Relaxed structures: CaMg5AlGa

In CaMg5AlGa, every Al atom was replaced by In or Sn. Each began in the structure of CaMg5AlGa, and the atoms and the lattice relaxed within its symmetry.

CaMg5AlGa (C2/c), relaxed in r2SCAN (our DFT code):
{"group": "C2/c", "cell": {"a": 9.443, "b": 10.622, "c": 8.341, "beta": 116.24}, "sites": [["Al", "4e", 0, 0.233, 0.75], ["Ca", "4a", 0, 0, 0], ["Ga", "4e", 0, 0.2326, 0.25], ["Mg", "4e", 0, 0.499, 0.25], ["Mg", "8f", 0.1847, 0.3469, 0.0943], ["Mg", "8f", 0.1889, 0.3469, 0.5926]]}

CaMg5AlGa (C2/c), relaxed in r2SCAN+D3(BJ)-ATM (our DFT code):
{"group": "C2/c", "cell": {"a": 9.393, "b": 10.577, "c": 8.257, "beta": 116.07}, "sites": [["Al", "4e", 0, 0.2329, 0.25], ["Ca", "4a", 0, 0, 0], ["Ga", "4e", 0, 0.2324, 0.75], ["Mg", "4e", 0, 0.4991, 0.75], ["Mg", "8f", 0.1854, 0.3474, 0.5947], ["Mg", "8f", 0.1896, 0.3476, 0.0928]]}

CaMg5AlGa (C2/c), relaxed in OFR2 (VASP):
{"group": "C2/c", "cell": {"a": 9.366, "b": 10.519, "c": 8.285, "beta": 116.28}, "sites": [["Al", "4e", 0, 0.2323, 0.75], ["Ca", "4a", 0, 0, 0], ["Ga", "4e", 0, 0.2323, 0.25], ["Mg", "4e", 0, 0.4987, 0.25], ["Mg", "8f", 0.184, 0.3475, 0.0939], ["Mg", "8f", 0.1888, 0.347, 0.5928]]}

CaMg5AlGa (C2/c), relaxed in LDA (CP2K):
{"group": "C2/c", "cell": {"a": 9.355, "b": 10.456, "c": 8.305, "beta": 116.34}, "sites": [["Al", "4e", 0, 0.2323, 0.25], ["Ca", "4a", 0, 0, 0], ["Ga", "4e", 0, 0.2313, 0.75], ["Mg", "4e", 0, 0.4996, 0.75], ["Mg", "8f", 0.1864, 0.3481, 0.5948], ["Mg", "8f", 0.1912, 0.349, 0.0929]]}

CaMg5InGa (C2/c), relaxed in HSE06 (our DFT code) (doubtful: the k-mesh, or the interpolation on it, may be too coarse):
{"group": "C2/c", "cell": {"a": 9.719, "b": 11.342, "c": 7.536, "beta": 112.82}, "sites": [["Ca", "4a", 0, 0, 0], ["Ga", "4e", 0, 0.2357, 0.25], ["In", "4e", 0, 0.2349, 0.75], ["Mg", "4e", 0, 0.499, 0.25], ["Mg", "8f", 0.1981, 0.3577, 0.106], ["Mg", "8f", 0.2054, 0.3577, 0.5965]]}

CaMg5InGa (C2/c), relaxed in LDA (CP2K) (doubtful: the k-mesh, or the interpolation on it, may be too coarse):
{"group": "C2/c", "cell": {"a": 9.582, "b": 11.143, "c": 7.441, "beta": 112.92}, "sites": [["Ca", "4a", 0, 0, 0], ["Ga", "4e", 0, 0.2341, 0.25], ["In", "4e", 0, 0.2325, 0.75], ["Mg", "4e", 0, 0.5, 0.25], ["Mg", "8f", 0.1983, 0.3592, 0.1058], ["Mg", "8f", 0.2081, 0.359, 0.5997]]}

CaMg5GaSn (C2/c), relaxed in PBEsol (our DFT code):
{"group": "C2/c", "cell": {"a": 9.518, "b": 10.427, "c": 8.749, "beta": 117.65}, "sites": [["Ca", "4a", 0, 0, 0], ["Ga", "4e", 0, 0.2302, 0.25], ["Mg", "4e", 0, 0.4965, 0.25], ["Mg", "8f", 0.1746, 0.3473, 0.0958], ["Mg", "8f", 0.1899, 0.3486, 0.5881], ["Sn", "4e", 0, 0.2284, 0.75]]}

CaMg5GaSn (C2/c), relaxed in r2SCAN+D3(BJ)-ATM (our DFT code):
{"group": "C2/c", "cell": {"a": 9.461, "b": 10.44, "c": 8.77, "beta": 117.85}, "sites": [["Ca", "4a", 0, 0, 0], ["Ga", "4e", 0, 0.2313, 0.25], ["Mg", "4e", 0, 0.4963, 0.25], ["Mg", "8f", 0.1739, 0.3473, 0.0955], ["Mg", "8f", 0.189, 0.3474, 0.5875], ["Sn", "4e", 0, 0.2298, 0.75]]}

CaMg5GaSn (C2/c), relaxed in OFR2 (VASP):
{"group": "C2/c", "cell": {"a": 9.438, "b": 10.4, "c": 8.728, "beta": 117.83}, "sites": [["Ca", "4a", 0, 0, 0], ["Ga", "4e", 0, 0.2311, 0.25], ["Mg", "4e", 0, 0.4964, 0.25], ["Mg", "8f", 0.1742, 0.3473, 0.0959], ["Mg", "8f", 0.1892, 0.3478, 0.5876], ["Sn", "4e", 0, 0.2298, 0.75]]}

CaMg5GaSn (C2/c), relaxed in HSE06 (our DFT code):
{"group": "C2/c", "cell": {"a": 9.567, "b": 10.518, "c": 8.863, "beta": 117.87}, "sites": [["Ca", "4a", 0, 0, 0], ["Ga", "4e", 0, 0.2319, 0.25], ["Mg", "4e", 0, 0.4962, 0.25], ["Mg", "8f", 0.1745, 0.3468, 0.0955], ["Mg", "8f", 0.1889, 0.3473, 0.5877], ["Sn", "4e", 0, 0.231, 0.75]]}

CaMg5GaSn (C2/c), relaxed in LDA (CP2K):
{"group": "C2/c", "cell": {"a": 9.462, "b": 10.353, "c": 8.698, "beta": 117.65}, "sites": [["Ca", "4a", 0, 0, 0], ["Ga", "4e", 0, 0.2296, 0.25], ["Mg", "4e", 0, 0.4956, 0.25], ["Mg", "8f", 0.1764, 0.3484, 0.0961], ["Mg", "8f", 0.1923, 0.3495, 0.5898], ["Sn", "4e", 0, 0.2297, 0.75]]}

CaMg5InGa (C2/c), held on the lattice of CaMg5AlGa, relaxed in r2SCAN (our DFT code):
{"group": "C2/c", "cell": {"a": 9.441, "b": 10.623, "c": 8.341, "beta": 116.24}, "sites": [["Ca", "4a", 0, 0, 0], ["Ga", "4e", 0, 0.2322, 0.25], ["In", "4e", 0, 0.2299, 0.75], ["Mg", "4e", 0, 0.498, 0.25], ["Mg", "8f", 0.1819, 0.349, 0.0973], ["Mg", "8f", 0.192, 0.3497, 0.5903]]}

CaMg5InGa (C2/c), held on the lattice of CaMg5AlGa, relaxed in PBEsol (our DFT code):
{"group": "C2/c", "cell": {"a": 9.434, "b": 10.585, "c": 8.245, "beta": 115.95}, "sites": [["Ca", "4a", 0, 0, 0], ["Ga", "4e", 0, 0.2316, 0.25], ["In", "4e", 0, 0.2296, 0.75], ["Mg", "4e", 0, 0.498, 0.25], ["Mg", "8f", 0.1835, 0.3501, 0.0981], ["Mg", "8f", 0.1936, 0.3512, 0.5912]]}

CaMg5InGa (C2/c), held on the lattice of CaMg5AlGa, relaxed in HSE06 (our DFT code):
{"group": "C2/c", "cell": {"a": 9.493, "b": 10.693, "c": 8.313, "beta": 115.98}, "sites": [["Ca", "4a", 0, 0, 0], ["Ga", "4e", 0, 0.2335, 0.25], ["In", "4e", 0, 0.2313, 0.75], ["Mg", "4e", 0, 0.4978, 0.25], ["Mg", "8f", 0.1839, 0.35, 0.0979], ["Mg", "8f", 0.1934, 0.3505, 0.5913]]}

CaMg5InGa (C2/c), held on the lattice of CaMg5AlGa, relaxed in LDA (CP2K):
{"group": "C2/c", "cell": {"a": 9.365, "b": 10.487, "c": 8.258, "beta": 116.23}, "sites": [["Ca", "4a", 0, 0, 0], ["Ga", "4e", 0, 0.2317, 0.25], ["In", "4e", 0, 0.229, 0.75], ["Mg", "4e", 0, 0.4983, 0.25], ["Mg", "8f", 0.1846, 0.3514, 0.0974], ["Mg", "8f", 0.1951, 0.3514, 0.5926]]}
